BaCo2SbBi (P4/nmm)

The starting structure is that of BaAu2Sb2 (P21/m), with Au replaced by Co, and the Sb on one of its sites replaced by Bi.

Method
VASP relaxed the atoms and the lattice in PBE, with PBE PAW potentials (Co, Sb, Ba_sv_GW, Bi), a 520 eV cutoff, Gaussian smearing of 0.1 eV and 6×6×1 k-points along the computed cell's own vectors. The spins are collinear and spin–orbit coupling is left out, so no moment has an orbital part. An atom's moment is the part within a sphere round it, so the atoms' moments needn't add up to the cell's. In a test, such moments on V to Ni lay typically 0.2 to 0.4 μB from measured ordered moments. In a test, a search of spin orders like the one below ended with antiparallel spins for three in four known antiferromagnets, and with parallel ones for seven in eight ferromagnets.

Computing times, on virtual CPUs of a shared server
Method | k-points | Work | Runs | Total CPU time
PBE (VASP) | 6×6×1 | 1 cell of 20 atoms, relaxed | 7 | 3.3 h
A total includes any relaxation, mostly from another method's geometry, and further runs for band edges, spin states, other properties or references, whose cells and meshes can differ.

The PBE formation energy is against the pure elements, each relaxed by the same method, and has no fitted corrections. In a test on known compounds, such values lay typically 0.05 eV per atom from measured enthalpies, and over 0.18 in one case of ten. It doesn't show whether the crystal is stable against other compounds.

Structure
The crystal is tetragonal (P4/nmm). Its 20-atom cell in extended XYZ format, in Å:
20
Lattice="4.6587 0 0.0415 0 4.6589 0 -0.1873 0 21.0458" pbc="T T T"
Co 1.165 1.165 0.01
Co 3.437 1.165 6.44
Co 1.128 3.494 4.125
Co 3.4 3.494 10.554
Co 1.071 1.165 10.533
Co 3.343 1.165 16.963
Co 1.034 3.494 14.648
Co 3.494 3.494 0.031
Sb 1.118 1.165 5.272
Sb 3.447 3.494 5.293
Sb 1.024 1.165 15.795
Sb 3.354 3.494 15.815
Ba 1.094 3.494 7.919
Ba 3.471 1.165 2.645
Ba 1.001 3.494 18.442
Ba 3.377 1.165 13.168
Bi 1.153 3.494 1.344
Bi 3.412 1.165 9.22
Bi 1.059 3.494 11.867
Bi 3.319 1.165 19.743

Spin moments in μB, in the same order of atoms:
PBE: 0.98 0.20 −0.20 −0.98 −0.98 −0.20 0.20 0.98 0.00 0.00 0.00 0.00 0.00 0.00 0.00 0.00 −0.02 0.02 0.02 −0.02

Results
Net spin moment of the 20-atom cell: PBE gives 0.00 μB
Formation energy: PBE gives −0.180 eV/atom
Volume: PBE gives 22.84 Å³ per atom

In PBE the state given has antiparallel spins that cancel, and no gap or one of under 0.1 eV. Its spins started with sizes of 2.5 μB on some of the Co. The cell was doubled to hold this order. The crystal was first relaxed from a start with parallel spins, and two other patterns of signs were then tried at that geometry. The lower lay 2 meV per atom of Co below the first state, so it was relaxed in its turn and is the one given. The first had antiparallel spins that don't cancel, with a net moment of 2.54 μB for this cell. So small a difference leaves the true order open. The relaxation kept the symmetry of the atoms and their starting spins. Any distortions of under 0.02 Å were then averaged out. The crystal started in the space group P21/m and ended in P4/nmm. That change may belong to this one state at 0 K, and need not be seen in a sample.